Relaxed structures: Ga2O3

Films of Ga2O3 with (001) faces were cut to different thicknesses. Each has the bulk's composition, and bare surfaces. The in-plane lattice was held at the bulk's, and all atoms relaxed.

The (001) surface of Ga2O3 (C2/m), 5.6 Å film, relaxed in r2SCAN:
10
Lattice="6.3128 0.001 0 -0.7321 2.9499 0 0 0 17.9358" pbc="T T F"
O 3.999 2.558 6.687
O 0.736 1.748 7.019
Ga 0.046 0.011 7.321
Ga 2.534 2.195 7.649
O 2.807 0.697 8.718
O 5.444 2.917 9.218
Ga 5.717 1.419 10.287
Ga 2.624 0.651 10.614
O 1.202 1.864 10.917
O 4.252 1.055 11.249

The (001) surface of Ga2O3 (C2/m), 5.6 Å film, relaxed in PBEsol:
10
Lattice="6.3252 -0.0001 0 -0.734 2.9577 0 0 0 17.9358" pbc="T T F"
O 4.013 2.566 6.665
O 0.743 1.754 7.01
Ga 0.051 0.013 7.32
Ga 2.55 2.203 7.645
O 2.819 0.7 8.715
O 5.447 2.922 9.221
Ga 5.716 1.419 10.29
Ga 2.624 0.651 10.616
O 1.198 1.867 10.925
O 4.253 1.056 11.271

The (001) surface of Ga2O3 (C2/m), 11.3 Å film, relaxed in r2SCAN:
20
Lattice="6.3128 0.001 0 -0.7321 2.9499 0 0 0 23.5803" pbc="T T F"
O 4.079 2.578 6.617
O 0.716 1.743 7.207
Ga 0.003 0.001 7.535
Ga 2.576 2.205 7.506
O 3.014 0.748 8.562
O 5.208 2.858 9.418
Ga 2.595 0.644 10.329
O 1.272 1.881 10.51
Ga 5.72 1.42 10.596
O 4.013 0.996 11.443
O 5.573 2.949 12.137
Ga 3.866 2.525 12.985
O 2.001 2.062 13.07
Ga 1.41 0.35 13.251
O 4.378 1.086 14.162
O 0.991 0.246 15.018
Ga 4.002 0.993 16.045
Ga 0.698 1.739 16.074
O 2.557 2.2 16.373
O 5.507 1.367 16.963

The (001) surface of Ga2O3 (C2/m), 16.9 Å film, relaxed in r2SCAN:
30
Lattice="6.3128 0.001 0 -0.7321 2.9499 0 0 0 29.2248" pbc="T T F"
O 4.078 2.578 6.628
O 0.709 1.742 7.223
Ga 2.569 2.203 7.508
Ga 5.577 2.95 7.557
O 3.01 0.747 8.563
O 5.211 2.859 9.443
Ga 2.573 0.639 10.322
O 1.281 1.884 10.526
Ga 5.743 1.425 10.631
O 3.988 0.99 11.441
O 5.58 2.95 12.132
Ga 3.813 2.512 12.884
O 1.939 2.047 13.164
Ga 1.314 0.326 13.416
O 4.486 1.113 14.033
O 0.854 0.212 15.191
Ga 4.026 0.999 15.809
O 2.669 2.228 16.061
Ga 0.795 1.763 16.341
O 5.341 1.325 17.092
O 1.352 0.335 17.784
Ga 5.178 2.851 18.594
O 3.327 2.391 18.699
Ga 2.767 0.687 18.902
O 5.71 1.417 19.782
O 2.33 0.578 20.662
Ga 5.345 1.326 21.667
Ga 2.039 2.072 21.717
O 3.9 2.533 22.002
O 0.531 1.697 22.596

The (001) surface of Ga2O3 (C2/m), 16.9 Å film, relaxed in PBEsol:
30
Lattice="6.3252 -0.0001 0 -0.734 2.9577 0 0 0 29.2248" pbc="T T F"
O 4.092 2.585 6.607
O 0.717 1.748 7.212
Ga 2.585 2.211 7.505
Ga 0.001 0 7.552
O 3.033 0.753 8.563
O 5.218 2.865 9.44
Ga 2.575 0.639 10.324
O 1.281 1.888 10.526
Ga 5.751 1.427 10.627
O 3.994 0.991 11.447
O 5.589 2.957 12.123
Ga 3.82 2.518 12.886
O 1.942 2.052 13.166
Ga 1.315 0.326 13.413
O 4.507 1.118 14.034
O 0.844 0.209 15.191
Ga 4.035 1.001 15.812
O 2.675 2.234 16.059
Ga 0.797 1.768 16.339
O 5.353 1.328 17.101
O 1.356 0.336 17.778
Ga 5.191 2.858 18.597
O 3.335 2.398 18.699
Ga 2.775 0.689 18.901
O 5.724 1.42 19.785
O 2.318 0.575 20.662
Ga 5.35 1.328 21.673
Ga 2.032 2.074 21.719
O 3.899 2.537 22.013
O 0.525 1.7 22.618

The (001) surface of Ga2O3 (C2/m), 22.6 Å film, relaxed in r2SCAN:
40
Lattice="6.3128 0.001 0 -0.7321 2.9499 0 0 0 34.8693" pbc="T T F"
O 4.072 2.576 6.632
O 0.702 1.74 7.226
Ga 2.562 2.202 7.509
Ga 5.57 2.948 7.562
O 3.003 0.745 8.564
O 5.207 2.858 9.448
Ga 2.566 0.637 10.323
O 1.276 1.882 10.53
Ga 5.739 1.424 10.636
O 3.981 0.988 11.441
O 5.575 2.949 12.137
Ga 3.803 2.509 12.878
O 1.929 2.044 13.174
Ga 1.302 0.323 13.433
O 4.484 1.113 14.026
O 0.859 0.213 15.215
Ga 4.01 0.995 15.793
O 2.681 2.231 16.068
Ga 0.824 1.77 16.374
O 5.316 1.319 17.083
O 1.359 0.337 17.786
Ga 5.119 2.836 18.495
O 3.263 2.375 18.802
Ga 2.665 0.661 19.077
O 5.816 1.443 19.654
O 2.192 0.544 20.844
Ga 5.374 1.333 21.436
O 4.014 2.562 21.695
Ga 2.14 2.097 21.991
O 0.369 1.657 22.732
O 2.695 0.669 23.429
Ga 0.936 0.232 24.233
O 4.667 2.724 24.339
Ga 4.11 1.02 24.546
O 0.737 1.748 25.421
O 3.672 0.911 26.305
Ga 0.373 1.658 27.308
Ga 3.381 2.405 27.36
O 5.242 2.866 27.643
O 1.872 2.03 28.238

The (001) surface of Ga2O3 (C2/m), 22.6 Å film, relaxed in PBEsol:
40
Lattice="6.3252 -0.0001 0 -0.734 2.9577 0 0 0 34.8693" pbc="T T F"
O 4.08 2.582 6.609
O 0.704 1.744 7.215
Ga 2.572 2.208 7.506
Ga 5.579 2.954 7.556
O 3.021 0.749 8.563
O 5.206 2.862 9.444
Ga 2.563 0.636 10.323
O 1.271 1.885 10.529
Ga 5.742 1.425 10.632
O 3.982 0.988 11.445
O 5.579 2.954 12.127
Ga 3.804 2.514 12.878
O 1.927 2.048 13.174
Ga 1.298 0.322 13.43
O 4.501 1.117 14.023
O 0.847 0.21 15.215
Ga 4.017 0.997 15.793
O 2.685 2.236 16.067
Ga 0.824 1.774 16.371
O 5.326 1.322 17.089
O 1.362 0.338 17.781
Ga 5.13 2.843 18.498
O 3.27 2.381 18.802
Ga 2.671 0.663 19.076
O 5.841 1.45 19.655
O 2.188 0.543 20.846
Ga 5.391 1.338 21.44
O 4.027 2.569 21.695
Ga 2.15 2.103 21.991
O 0.375 1.663 22.742
O 2.706 0.672 23.424
Ga 0.946 0.235 24.237
O 4.683 2.732 24.341
Ga 4.125 1.024 24.546
O 0.748 1.755 25.425
O 3.668 0.91 26.306
Ga 0.376 1.663 27.313
Ga 3.382 2.409 27.364
O 5.25 2.873 27.654
O 1.874 2.035 28.26
